Crystal record: Sr2CaGa2Ge2 (Immm)

The starting structure is a calculated one, made by putting other elements into a structure from the Materials Project or the Crystallography Open Database and relaxing it with the learned potential PET-OMat.

Structure relaxed by r2SCAN in our DFT code. Relaxed separately: PBEsol (our DFT code) and the machine-learned potential PET-OMat-S.

Computing times, on virtual CPUs of a shared AMD EPYC server
Method | k-points | One run
r2SCAN (our DFT code) | 9×9×9 | 2 min on 1 CPU
r2SCAN (VASP) | 9×9×9 | not given
PBEsol (our DFT code) | 9×9×9 | 90 s on 1 CPU
r2SCAN+SOC (our DFT code) | 9×9×9 | 2.2 min on 4 CPUs
r2SCAN-L (VASP) | 9×9×9 | not given
HSE06 (our DFT code) | 9×9×9 | 73 s on 16 CPUs
PET-OMat-S | n/a | under 1 s on 1 CPU
One run is the wall time to compute the 7-atom cell from scratch, at fixed geometry with those k-points, plus any analysis of its bands, orbitals and charges, which differs between methods.

The density of states is a broadened average over interpolated bands, and can be 20% or more from the value at the Fermi level itself.

Property | Method and value
Formation energy (eV/atom) | r2SCAN gives −0.676, PBEsol gives −0.606, PET-OMat-S gives −0.563
Volume per atom (Å³) | r2SCAN gives 26.46, PBEsol gives 25.74, PET-OMat-S gives 27.14
Bulk modulus (GPa) | PBEsol gives 45, PET-OMat-S gives 39
Density of states at E_F (states/eV per atom) | r2SCAN gives 0.26, PBEsol gives 0.29
Shear modulus (GPa) | PBEsol gives 31, PET-OMat-S gives 25
Debye temperature from elasticity (K) | PBEsol gives 289, PET-OMat-S gives 264
Highest phonon at Γ (cm⁻¹) | PBEsol gives 273, PET-OMat-S gives 261

It has no band gap in r2SCAN. It has none in HSE06 either.

At 0 K, PBEsol finds no imaginary vibration at the zone centre.

The crystal is orthorhombic (Immm). Its primitive cell in POSCAR format:
Sr2CaGa2Ge2
1.0
-4.1636 0 0
0 4.6983 0
2.0818 -2.3491 -9.4673
Ca Ga Ge Sr
1 2 2 2
Direct
0.5 0 0
0.063 0.563 0.1261
0.937 0.437 0.8739
0.638 0.638 0.276
0.362 0.362 0.724
0.8183 0.8183 0.6366
0.1817 0.1817 0.3634